Computed properties of Sn4Ge3C3 (Imm2)

Sn4Ge3C3 was built from Sn4Ge3Si3 (Imm2; itself made from Si by substitution) by replacing Si by C.

How was it computed?
PBE: plane-wave DFT (VASP), gave the structure
MACE-MPA-0: machine-learned potential, relaxed for itself

Computing times, on virtual CPUs of a shared server
Method | k-points | One run
PBE (VASP) | 8×8×8 | 4.1 min on 4 CPUs
revTPSS (VASP) | 8×8×8 | 5.9 min on 4 CPUs
MACE-MPA-0 | n/a | under 1 s on 1 CPU
One run is the wall time to compute the 10-atom cell from scratch, at fixed geometry with those k-points, plus any analysis of its bands, orbitals and charges, which differs between methods.

An atom moved by 1.1 Å as the cell relaxed, so its bonds may not be those that it was built with. The cell's proportions changed by 41% as it relaxed. A machine-learned potential finds that this structure, once disturbed, distorts and gains at least 40 meV per atom. The density of states is a broadened average over interpolated bands, and can be 20% or more from the value at the Fermi level itself. The formation energy's elemental references include diamond-cubic C.

Where are the atoms?
The crystal is orthorhombic (Imm2). Its primitive cell in POSCAR format:
Sn4Ge3C3
1.0
0 -3.4599 0
0 0 3.4926
-17.3091 -1.7299 -1.7463
C Ge Sn
3 3 4
Direct
0.2833 0.7167 0.4334
0.7058 0.2942 0.5884
0.0777 0.4223 0.8446
0.8157 0.6843 0.3686
0.8667 0.1333 0.2666
0.6748 0.8252 0.6504
0.2454 0.2546 0.5093
0.1128 0.8872 0.7745
0.4329 0.0671 0.1343
0.5351 0.4649 0.9299

What does the calculation predict?
Property | PBE | MACE-MPA-0
Formation energy (eV/atom) | 0.638 | 0.572
Volume per atom (Å³) | 20.92 | 19.83
Density of states at E_F (states/eV per atom) | 0.24 | n/a

It has no band gap in PBE, and the states at the Fermi level are mainly Sn p and Ge p.

What is known of its stability?
At 0 K, MACE-MPA-0 finds a vibration that is very soft or unstable. In PBE it is unstable against its elements.